Relaxed structures: LiUN2

In LiUN2, one N atom in 16 was replaced by B, C or O. All runs used one cell of 32 atoms, in which the atoms and the lattice relaxed.

B substituting for N in LiUN2 (I41/amd), 1 in 16, spin-polarized, relaxed in PBEsol:
32
Lattice="-4.3169 4.3544 0 -4.3169 -4.3544 0 0 -4.3544 11.0524" pbc="T T T"
U -6.467 -2.177 0.019
U -2.167 -2.177 0.019
Li -4.317 0.003 0.001
Li -4.317 4.352 0.001
N -6.475 0 0.469
N -2.158 0 0.469
N -6.469 -2.177 2.301
N -2.165 -2.177 2.301
Li -4.317 2.177 2.732
U -6.475 0 2.753
U -2.158 0 2.753
Li -4.317 -2.177 3.007
N -4.317 -4.4 3.228
N -4.317 0.046 3.228
N -6.475 0 5.02
N -2.158 0 5.02
Li -6.498 -2.177 5.447
Li -2.136 -2.177 5.447
U -4.317 -4.416 5.505
U -4.317 0.061 5.505
N -4.317 -6.532 6.003
B -4.317 -2.177 5.989
N -4.317 -4.37 7.82
N -4.317 0.016 7.82
Li -6.475 -4.354 8.237
Li -2.158 -4.354 8.237
U -4.317 -6.532 8.309
U -4.317 -2.177 8.322
N -6.48 -2.177 8.794
N -2.154 -2.177 8.794
N -4.317 -6.532 10.587
N -4.317 -2.177 10.597

C substituting for N in LiUN2 (I41/amd), 1 in 16, spin-polarized, relaxed in PBEsol:
32
Lattice="-4.3228 4.3321 0 -4.3228 -4.3321 0 0 -4.3321 11.0205" pbc="T T T"
U -6.481 -2.166 0.004
U -2.165 -2.166 0.004
Li -4.323 0.001 -0.001
Li -4.323 4.331 -0.001
N -6.484 0 0.456
N -2.161 0 0.456
N -6.485 -2.166 2.296
N -2.16 -2.166 2.296
Li -4.323 2.166 2.747
U -6.484 0 2.75
U -2.161 0 2.75
Li -4.323 -2.166 2.873
N -4.323 -4.346 3.21
N -4.323 0.013 3.21
N -6.484 0 5.031
N -2.161 0 5.031
U -4.323 -4.348 5.503
Li -6.485 -2.166 5.492
Li -2.16 -2.166 5.492
U -4.323 0.016 5.503
N -4.323 -6.498 5.971
C -4.323 -2.166 5.988
N -4.323 -4.336 7.803
N -4.323 0.004 7.803
Li -6.484 -4.332 8.245
Li -2.161 -4.332 8.245
U -4.323 -6.498 8.271
U -4.323 -2.166 8.268
N -6.492 -2.166 8.737
N -2.153 -2.166 8.737
N -4.323 -6.498 10.56
N -4.323 -2.166 10.558

O substituting for N in LiUN2 (I41/amd), 1 in 16, spin-polarized, relaxed in PBEsol:
32
Lattice="-4.3218 4.3389 0 -4.3218 -4.3389 0 0 -4.3389 11.0208" pbc="T T T"
Li -4.322 -4.338 0.004
U -6.483 -2.169 0.008
U -2.16 -2.169 0.008
Li -4.322 -0.001 0.004
N -6.483 0 0.463
N -2.161 0 0.463
N -6.473 -2.169 2.314
N -2.17 -2.169 2.314
Li -4.322 -2.169 2.688
U -6.483 0 2.757
U -2.161 0 2.757
Li -4.322 2.169 2.756
N -4.322 -4.345 3.222
N -4.322 0.006 3.222
N -6.483 0 5.076
N -2.161 0 5.076
U -4.322 -4.364 5.512
Li -6.501 -2.169 5.477
Li -2.143 -2.169 5.477
U -4.322 0.025 5.512
O -4.322 -2.169 5.909
N -4.322 -6.508 5.963
N -4.322 -4.344 7.807
N -4.322 0.005 7.807
U -4.322 -6.508 8.272
Li -6.483 -4.339 8.27
Li -2.161 -4.339 8.27
U -4.322 -2.169 8.288
N -6.468 -2.169 8.72
N -2.175 -2.169 8.72
N -4.322 -6.508 10.576
N -4.322 -2.169 10.574
